Relaxed structures: MoCr2C

In MoCr2C, every Cr atom was replaced by Ti, Nb or W. Each began in the structure of MoCr2C, and the atoms and the lattice relaxed within its symmetry.

MoCr2C (Cmcm), relaxed in SG4 (VASP):
{"group": "Cmcm", "cell": {"a": 2.903, "b": 8.504, "c": 6.689}, "sites": [["C", "4c", 0, 0.2347, 0.25], ["Cr", "8f", 0, 0.351, 0.56], ["Mo", "4c", 0, 0.0625, 0.75]]}

MoTi2C (Cmcm), relaxed in PBEsol (GPAW):
{"group": "Cmcm", "cell": {"a": 3.014, "b": 9.973, "c": 6.801}, "sites": [["C", "4c", 0, 0.252, 0.25], ["Mo", "4c", 0, 0.0932, 0.75], ["Ti", "8f", 0, 0.3583, 0.5561]]}

MoTi2C (Cmcm), relaxed in SG4 (VASP):
{"group": "Cmcm", "cell": {"a": 3.015, "b": 9.973, "c": 6.81}, "sites": [["C", "4c", 0, 0.2525, 0.25], ["Mo", "4c", 0, 0.0931, 0.75], ["Ti", "8f", 0, 0.358, 0.5565]]}

MoNb2C (Cmcm), unstable to distortion according to a learned potential, relaxed in PBEsol (GPAW):
{"group": "Cmcm", "cell": {"a": 3.054, "b": 9.917, "c": 7.226}, "sites": [["C", "4c", 0, 0.2624, 0.25], ["Mo", "4c", 0, 0.0776, 0.75], ["Nb", "8f", 0, 0.3555, 0.5619]]}

MoNb2C (Cmcm), unstable to distortion according to a learned potential, relaxed in SG4 (VASP):
{"group": "Cmcm", "cell": {"a": 3.051, "b": 9.95, "c": 7.229}, "sites": [["C", "4c", 0, 0.2623, 0.25], ["Mo", "4c", 0, 0.0789, 0.75], ["Nb", "8f", 0, 0.3557, 0.5619]]}

MoW2C (Cmcm), unstable to distortion according to a learned potential, relaxed in PBEsol (GPAW):
{"group": "Cmcm", "cell": {"a": 2.937, "b": 9.271, "c": 7.496}, "sites": [["C", "4c", 0, 0.244, 0.25], ["Mo", "4c", 0, 0.0804, 0.75], ["W", "8f", 0, 0.3608, 0.5695]]}

MoW2C (Cmcm), unstable to distortion according to a learned potential, relaxed in SG4 (VASP):
{"group": "Cmcm", "cell": {"a": 2.936, "b": 9.277, "c": 7.512}, "sites": [["C", "4c", 0, 0.2443, 0.25], ["Mo", "4c", 0, 0.0807, 0.75], ["W", "8f", 0, 0.3609, 0.5697]]}

MoNb2C (Cmcm), held on the lattice of MoCr2C, relaxed in r2SCAN (VASP):
{"group": "Cmcm", "cell": {"a": 2.93, "b": 8.531, "c": 6.707}, "sites": [["C", "4c", 0, 0.2486, 0.25], ["Mo", "4c", 0, 0.0571, 0.75], ["Nb", "8f", 0, 0.3572, 0.5561]]}

MoNb2C (Cmcm), held on the lattice of MoCr2C, relaxed in PBEsol (GPAW):
{"group": "Cmcm", "cell": {"a": 2.903, "b": 8.504, "c": 6.693}, "sites": [["C", "4c", 0, 0.2502, 0.25], ["Mo", "4c", 0, 0.0583, 0.75], ["Nb", "8f", 0, 0.3576, 0.5566]]}

MoNb2C (Cmcm), held on the lattice of MoCr2C, relaxed in SG4 (VASP):
{"group": "Cmcm", "cell": {"a": 2.903, "b": 8.504, "c": 6.689}, "sites": [["C", "4c", 0, 0.2505, 0.25], ["Mo", "4c", 0, 0.0584, 0.75], ["Nb", "8f", 0, 0.3575, 0.5568]]}
